Crystal record: Tl2Bi2Te3Se (Cm)

This crystal was derived from TlBiSe2 (R-3m) by replacing 75% of the Se by Te in an ordered pattern.

We optimised the atoms and lattice with plane-wave PBEsol in VASP, keeping the symmetry. For comparison we relaxed it with the machine-learned potential PET-OMAD-S.

Computing times, on virtual CPUs of a shared server
Method | k-points | One run
PBEsol (VASP) | 6×4×6 | 4.5 min on 1 CPU
PET-OMAD-S | n/a | under 1 s on 1 CPU
One run is the wall time to compute the 8-atom cell from scratch, at fixed geometry with those k-points, plus any analysis of its bands, orbitals and charges, which differs between methods.

Spin-orbit coupling is left out of the properties listed below, though the crystal holds Bi, Te and Tl. The thermal expansion is from quasi-harmonic theory to first order, for the perfect crystal. Against 85 measured crystals, PBEsol's mean coefficient was typically 8% off in insulators and 12% in metals, mostly too low, and one time in ten a quarter off or more. The phonons were computed in supercells, with k-meshes of their own. The learned potential's expansion is only a rough guide: typically 10% off PBEsol's, and at times a third or more.

data_Tl2Bi2Te3Se
_symmetry_space_group_name_H-M 'Cm'
_symmetry_Int_Tables_number 8
_cell_length_a 15.467
_cell_length_b 4.435
_cell_length_c 7.667
_cell_angle_alpha 90
_cell_angle_beta 99.39
_cell_angle_gamma 90
loop_
_atom_site_label
_atom_site_fract_x
_atom_site_fract_y
_atom_site_fract_z
Te1 0.6185 0 0.8726
Te2 0.1069 0 0.369
Te3 0.3806 0 0.1255
Se1 0.8899 0 0.6321
Tl1 0.753 0 0.2688
Tl2 0.259 0 0.7353
Bi1 0.9978 0 0.99
Bi2 0.4942 0 0.5068

Method | Band gap (eV) | Formation energy (eV/atom) | Volume per atom (Å³) | Mean linear thermal expansion coefficient at 300 K (10⁻⁶/K)
PBEsol | 0.20 | −0.307 | 32.43 | 19.9
PET-OMAD-S | n/a | −0.308 | 32.30 | 20.7

The PBEsol gap is so narrow that the bands may be crossed or inverted.

At 0 K, PBEsol finds no imaginary vibration at the zone centre. Its PBEsol energy of mixing from TlBiSe2 and TlBiTe2 in the R-3m structure is +5 meV/atom.